Relaxed structures: BaAlGeH

Biaxial strain was applied to BaAlGeH in the (0001) plane. Positive strain is tensile. The atoms and the rest of the lattice relaxed, so that the only stress is the imposed one.

BaAlGeH (P3m1), relaxed in r2SCAN (VASP):
{"group": "P3m1", "cell": {"a": 4.343, "c": 5.261}, "sites": [["Al", "1a", 0, 0, 0.6418], ["Ba", "1b", "1/3", "2/3", 0.1021], ["Ge", "1c", "2/3", "1/3", 0.5534], ["H", "1a", 0, 0, 0.9687]]}

BaAlGeH (P3m1), relaxed in BLYP (SIESTA):
{"group": "P3m1", "cell": {"a": 4.443, "c": 5.46}, "sites": [["Al", "1a", 0, 0, 0.6469], ["Ba", "1b", "1/3", "2/3", 0.1069], ["Ge", "1c", "2/3", "1/3", 0.5451], ["H", "1a", 0, 0, 0.9671]]}

BaAlGeH (P3m1), -2% biaxial strain in the (0001) plane, relaxed in PBEsol (Quantum ESPRESSO):
{"group": "P3m1", "cell": {"a": 4.243, "c": 5.188}, "sites": [["Al", "1a", 0, 0, 0.6392], ["Ba", "1b", "1/3", "2/3", 0.0995], ["Ge", "1c", "2/3", "1/3", 0.5526], ["H", "1a", 0, 0, 0.9748]]}

BaAlGeH (P3m1), -2% biaxial strain in the (0001) plane, relaxed in r2SCAN (VASP):
{"group": "P3m1", "cell": {"a": 4.256, "c": 5.331}, "sites": [["Al", "1a", 0, 0, 0.6433], ["Ba", "1b", "1/3", "2/3", 0.1028], ["Ge", "1c", "2/3", "1/3", 0.5538], ["H", "1a", 0, 0, 0.9661]]}

BaAlGeH (P3m1), -2% biaxial strain in the (0001) plane, relaxed in BLYP (SIESTA):
{"group": "P3m1", "cell": {"a": 4.354, "c": 5.518}, "sites": [["Al", "1a", 0, 0, 0.6475], ["Ba", "1b", "1/3", "2/3", 0.1074], ["Ge", "1c", "2/3", "1/3", 0.5459], ["H", "1a", 0, 0, 0.9652]]}

BaAlGeH (P3m1), -1% biaxial strain in the (0001) plane, relaxed in PBEsol (Quantum ESPRESSO):
{"group": "P3m1", "cell": {"a": 4.286, "c": 5.143}, "sites": [["Al", "1a", 0, 0, 0.638], ["Ba", "1b", "1/3", "2/3", 0.0988], ["Ge", "1c", "2/3", "1/3", 0.5525], ["H", "1a", 0, 0, 0.9766]]}

BaAlGeH (P3m1), -1% biaxial strain in the (0001) plane, relaxed in r2SCAN (VASP):
{"group": "P3m1", "cell": {"a": 4.3, "c": 5.294}, "sites": [["Al", "1a", 0, 0, 0.6424], ["Ba", "1b", "1/3", "2/3", 0.1024], ["Ge", "1c", "2/3", "1/3", 0.5537], ["H", "1a", 0, 0, 0.9675]]}

BaAlGeH (P3m1), -1% biaxial strain in the (0001) plane, relaxed in BLYP (SIESTA):
{"group": "P3m1", "cell": {"a": 4.399, "c": 5.489}, "sites": [["Al", "1a", 0, 0, 0.6472], ["Ba", "1b", "1/3", "2/3", 0.1072], ["Ge", "1c", "2/3", "1/3", 0.5455], ["H", "1a", 0, 0, 0.9661]]}

BaAlGeH (P3m1), +1% biaxial strain in the (0001) plane, relaxed in PBEsol (Quantum ESPRESSO):
{"group": "P3m1", "cell": {"a": 4.373, "c": 5.062}, "sites": [["Al", "1a", 0, 0, 0.6359], ["Ba", "1b", "1/3", "2/3", 0.0979], ["Ge", "1c", "2/3", "1/3", 0.5523], ["H", "1a", 0, 0, 0.9799]]}

BaAlGeH (P3m1), +1% biaxial strain in the (0001) plane, relaxed in r2SCAN (VASP):
{"group": "P3m1", "cell": {"a": 4.387, "c": 5.229}, "sites": [["Al", "1a", 0, 0, 0.6413], ["Ba", "1b", "1/3", "2/3", 0.1018], ["Ge", "1c", "2/3", "1/3", 0.553], ["H", "1a", 0, 0, 0.9699]]}

BaAlGeH (P3m1), +1% biaxial strain in the (0001) plane, relaxed in BLYP (SIESTA):
{"group": "P3m1", "cell": {"a": 4.488, "c": 5.432}, "sites": [["Al", "1a", 0, 0, 0.6468], ["Ba", "1b", "1/3", "2/3", 0.1067], ["Ge", "1c", "2/3", "1/3", 0.5444], ["H", "1a", 0, 0, 0.9682]]}

BaAlGeH (P3m1), +2% biaxial strain in the (0001) plane, relaxed in PBEsol (Quantum ESPRESSO):
{"group": "P3m1", "cell": {"a": 4.416, "c": 5.02}, "sites": [["Al", "1a", 0, 0, 0.6349], ["Ba", "1b", "1/3", "2/3", 0.0974], ["Ge", "1c", "2/3", "1/3", 0.5521], ["H", "1a", 0, 0, 0.9816]]}

BaAlGeH (P3m1), +2% biaxial strain in the (0001) plane, relaxed in r2SCAN (VASP):
{"group": "P3m1", "cell": {"a": 4.43, "c": 5.196}, "sites": [["Al", "1a", 0, 0, 0.6408], ["Ba", "1b", "1/3", "2/3", 0.1015], ["Ge", "1c", "2/3", "1/3", 0.5527], ["H", "1a", 0, 0, 0.971]]}

BaAlGeH (P3m1), +2% biaxial strain in the (0001) plane, relaxed in BLYP (SIESTA):
{"group": "P3m1", "cell": {"a": 4.532, "c": 5.404}, "sites": [["Al", "1a", 0, 0, 0.6466], ["Ba", "1b", "1/3", "2/3", 0.1066], ["Ge", "1c", "2/3", "1/3", 0.5436], ["H", "1a", 0, 0, 0.9692]]}

BaAlGeH (P3m1), +2% biaxial strain in the (0001) plane, other dimensions held, relaxed in PBEsol (Quantum ESPRESSO):
{"group": "P3m1", "cell": {"a": 4.416, "c": 5.103}, "sites": [["Al", "1a", 0, 0, 0.6369], ["Ba", "1b", "1/3", "2/3", 0.0986], ["Ge", "1c", "2/3", "1/3", 0.5519], ["H", "1a", 0, 0, 0.9785]]}

BaAlGeH (P3m1), +2% biaxial strain in the (0001) plane, other dimensions held, relaxed in r2SCAN (VASP):
{"group": "P3m1", "cell": {"a": 4.43, "c": 5.261}, "sites": [["Al", "1a", 0, 0, 0.6422], ["Ba", "1b", "1/3", "2/3", 0.1026], ["Ge", "1c", "2/3", "1/3", 0.5524], ["H", "1a", 0, 0, 0.9688]]}

BaAlGeH (P3m1), +2% biaxial strain in the (0001) plane, other dimensions held, relaxed in BLYP (SIESTA):
{"group": "P3m1", "cell": {"a": 4.532, "c": 5.461}, "sites": [["Al", "1a", 0, 0, 0.6474], ["Ba", "1b", "1/3", "2/3", 0.1076], ["Ge", "1c", "2/3", "1/3", 0.5436], ["H", "1a", 0, 0, 0.9675]]}
